Crystal record: PbHg3S2Te2 (Amm2)

This crystal was built from CdHg3S2Te2 (Amm2; itself made from HgTe by substitution) by replacing Cd by Pb.

r2SCAN: meta-GGA DFT (our DFT code), gave the structure
HSE06: hybrid DFT (our DFT code), relaxed for itself
PBEsol: plane-wave DFT (our DFT code), relaxed for itself

Computing times, on virtual CPUs of a shared AMD EPYC server
Method | k-points | One run
r2SCAN (our DFT code) | 6×4×4 | 73 s on 1 CPU
r2SCAN (GPAW) | 6×4×4 | not given
PBEsol (our DFT code) | 6×4×4 | 42 s on 1 CPU
LAK (VASP) | 6×4×4 | not given
r2SCANh (our DFT code) | 4×2×2 | 94 s on 1 CPU
HSE06 (our DFT code) | 4×2×2 | 69 s on 1 CPU
One run is the wall time to compute the 8-atom cell from scratch, at fixed geometry with those k-points, plus any analysis of its bands, orbitals and charges, which differs between methods. Semilocal runs correct the energies, forces and stresses of r2SCANh (our DFT code) and HSE06 (our DFT code) for a coarse k-mesh, and a single run's time leaves them out.

The cell's proportions changed by 22% as it relaxed. Spin-orbit coupling is left out of the properties listed below, though the crystal holds Hg, Pb and Te. The formation energy's elemental references include the S8 molecule. The HSE06 k-mesh is coarse, which can put its gap about 0.1 eV off.

The crystal is orthorhombic, Amm2 (No. 38), with a = 4.418 Å, b = 9.861 Å, c = 11.421 Å. Its sites are S 4d (0, 0.209, 0.3822); Pb 2a (0, 0, 0.9170); Te 2b (1/2, 0, 0.6709), 2b (1/2, 0, 0.1017); Hg 2a (0, 0, 0.5166), 4e (1/2, 0.215, 0.2647). Hg has 2 S at 2.57 to 2.59 and 2 Te at 2.82 to 3.00 Å.

Property | r2SCAN | HSE06 | PBEsol
Band gap (eV) | 0.57 | 0.97 | 0.30
Formation energy (eV/atom) | −0.243 | −0.259 | −0.177
Volume per atom (Å³) | 31.10 | 31.07 | 30.05
Bulk modulus (GPa) | n/a | n/a | 43
Harmonic-mean electron mass (m_e) | 0.253 | 0.245 | 0.207
Harmonic-mean hole mass (m_e) | 0.53 | 0.55 | 0.45

In r2SCAN the gap is indirect; the valence edge is mainly Te p and S p. TASK in the program GPAW has no result, as it didn't converge within the allowed steps.

At 0 K, r2SCAN finds no imaginary vibration at the zone centre, though PBEsol finds a vibration that is very soft or unstable.